Relaxed structures: Fe5Ni3

Biaxial strain was applied to Fe5Ni3 in the (100) plane. Positive strain is tensile. Indices refer to the conventional cell of the ordered crystal (Cmmm). On the cubic axes of the simpler crystal in which Fe and Ni aren't told apart, (100) is of the type {110}. The atoms and the rest of the lattice relaxed, so that the only stress is the imposed one.

Fe5Ni3 (Cmmm), -2.4% biaxial strain in the (100) plane, spin-polarized, relaxed in LDA (VASP):
{"group": "Cmmm", "cell": {"a": 4.885, "b": 13.628, "c": 2.346}, "sites": [["Fe", "2a", 0, 0, 0], ["Fe", "8q", 0.2449, 0.1234, 0.5], ["Ni", "2b", 0, 0.5, 0], ["Ni", "4i", 0, 0.2512, 0]]}

Fe5Ni3 (Cmmm), -1.2% biaxial strain in the (100) plane, spin-polarized, relaxed in LDA (VASP):
{"group": "Cmmm", "cell": {"a": 4.845, "b": 13.796, "c": 2.375}, "sites": [["Fe", "2a", 0, 0, 0], ["Fe", "8q", 0.2458, 0.1235, 0.5], ["Ni", "2b", 0, 0.5, 0], ["Ni", "4i", 0, 0.2509, 0]]}

Fe5Ni3 (Cmmm), +1.2% biaxial strain in the (100) plane, spin-polarized, relaxed in LDA (VASP) (doubtful):
{"group": "Cmmm", "cell": {"a": 4.787, "b": 14.131, "c": 2.433}, "sites": [["Fe", "2a", 0, 0, 0], ["Fe", "8q", 0.2474, 0.1236, 0.5], ["Ni", "2b", 0, 0.5, 0], ["Ni", "4i", 0, 0.2505, 0]]}

Fe5Ni3 (Cmmm), +2.4% biaxial strain in the (100) plane, spin-polarized, relaxed in LDA (VASP) (doubtful):
{"group": "Cmmm", "cell": {"a": 4.763, "b": 14.298, "c": 2.462}, "sites": [["Fe", "2a", 0, 0, 0], ["Fe", "8q", 0.248, 0.1237, 0.5], ["Ni", "2b", 0, 0.5, 0], ["Ni", "4i", 0, 0.2504, 0]]}

Fe5Ni3 (Cmmm), +2.4% biaxial strain in the (100) plane, other dimensions held, spin-polarized, relaxed in LDA (VASP) (doubtful):
{"group": "Cmmm", "cell": {"a": 4.813, "b": 14.298, "c": 2.462}, "sites": [["Fe", "2a", 0, 0, 0], ["Fe", "8q", 0.2474, 0.1237, 0.5], ["Ni", "2b", 0, 0.5, 0], ["Ni", "4i", 0, 0.2505, 0]]}
